Relaxed structures: In6Ga6TeS2Se9

Biaxial strain was applied to In6Ga6TeS2Se9 in the (0001) plane. Positive strain is tensile. Indices refer to the conventional cell of the ordered crystal (P31m). The atoms and the rest of the lattice relaxed, so that the only stress is the imposed one.

In6Ga6TeS2Se9 (P31m), +1.2% biaxial strain in the (0001) plane, relaxed in PBE+D3(BJ) (GPAW):
{"group": "P31m", "cell": {"a": 6.804, "c": 16.469}, "sites": [["Ga", "1a", 0, 0, 0.168], ["Ga", "2b", "1/3", "2/3", 0.169], ["Ga", "3c", 0, 0.663, 0.6663], ["In", "1a", 0, 0, 0.3269], ["In", "2b", "1/3", "2/3", 0.3279], ["In", "3c", 0, 0.6536, 0.8252], ["S", "2b", "1/3", "2/3", 0.8979], ["Se", "1a", 0, 0, 0.601], ["Se", "2b", "1/3", "2/3", 0.5969], ["Se", "3c", 0, 0.665, 0.1006], ["Se", "3c", 0, 0.6676, 0.4089], ["Te", "1a", 0, 0, 0.9176]]}

In6Ga6TeS2Se9 (P31m), +2.4% biaxial strain in the (0001) plane, relaxed in PBE+D3(BJ) (GPAW):
{"group": "P31m", "cell": {"a": 6.885, "c": 16.353}, "sites": [["Ga", "1a", 0, 0, 0.8325], ["Ga", "2b", "1/3", "2/3", 0.8316], ["Ga", "3c", 0, 0.6627, 0.3342], ["In", "1a", 0, 0, 0.6724], ["In", "2b", "1/3", "2/3", 0.6715], ["In", "3c", 0, 0.6526, 0.174], ["S", "2b", "1/3", "2/3", 0.1023], ["Se", "1a", 0, 0, 0.3983], ["Se", "2b", "1/3", "2/3", 0.4028], ["Se", "3c", 0, 0.665, 0.8992], ["Se", "3c", 0, 0.6675, 0.5916], ["Te", "1a", 0, 0, 0.0832]]}

In6Ga6TeS2Se9 (P31m), +3.6% biaxial strain in the (0001) plane, relaxed in PBE+D3(BJ) (GPAW):
{"group": "P31m", "cell": {"a": 6.966, "c": 16.158}, "sites": [["Ga", "1a", 0, 0, 0.8336], ["Ga", "2b", "1/3", "2/3", 0.833], ["Ga", "3c", 0, 0.6625, 0.3352], ["In", "1a", 0, 0, 0.6712], ["In", "2b", "1/3", "2/3", 0.6707], ["In", "3c", 0, 0.6516, 0.1728], ["S", "2b", "1/3", "2/3", 0.1018], ["Se", "1a", 0, 0, 0.398], ["Se", "2b", "1/3", "2/3", 0.4029], ["Se", "3c", 0, 0.6652, 0.8994], ["Se", "3c", 0, 0.6672, 0.5915], ["Te", "1a", 0, 0, 0.0833]]}

In6Ga6TeS2Se9 (P31m), +3.6% biaxial strain in the (0001) plane, other dimensions held, relaxed in PBE+D3(BJ) (GPAW):
{"group": "P31m", "cell": {"a": 6.966, "c": 16.58}, "sites": [["Ga", "1a", 0, 0, 0.8309], ["Ga", "2b", "1/3", "2/3", 0.8305], ["Ga", "3c", 0, 0.6635, 0.3339], ["In", "1a", 0, 0, 0.6722], ["In", "2b", "1/3", "2/3", 0.6718], ["In", "3c", 0, 0.6538, 0.1752], ["S", "2b", "1/3", "2/3", 0.1065], ["Se", "1a", 0, 0, 0.3965], ["Se", "2b", "1/3", "2/3", 0.4002], ["Se", "3c", 0, 0.6657, 0.8958], ["Se", "3c", 0, 0.667, 0.5942], ["Te", "1a", 0, 0, 0.0856]]}
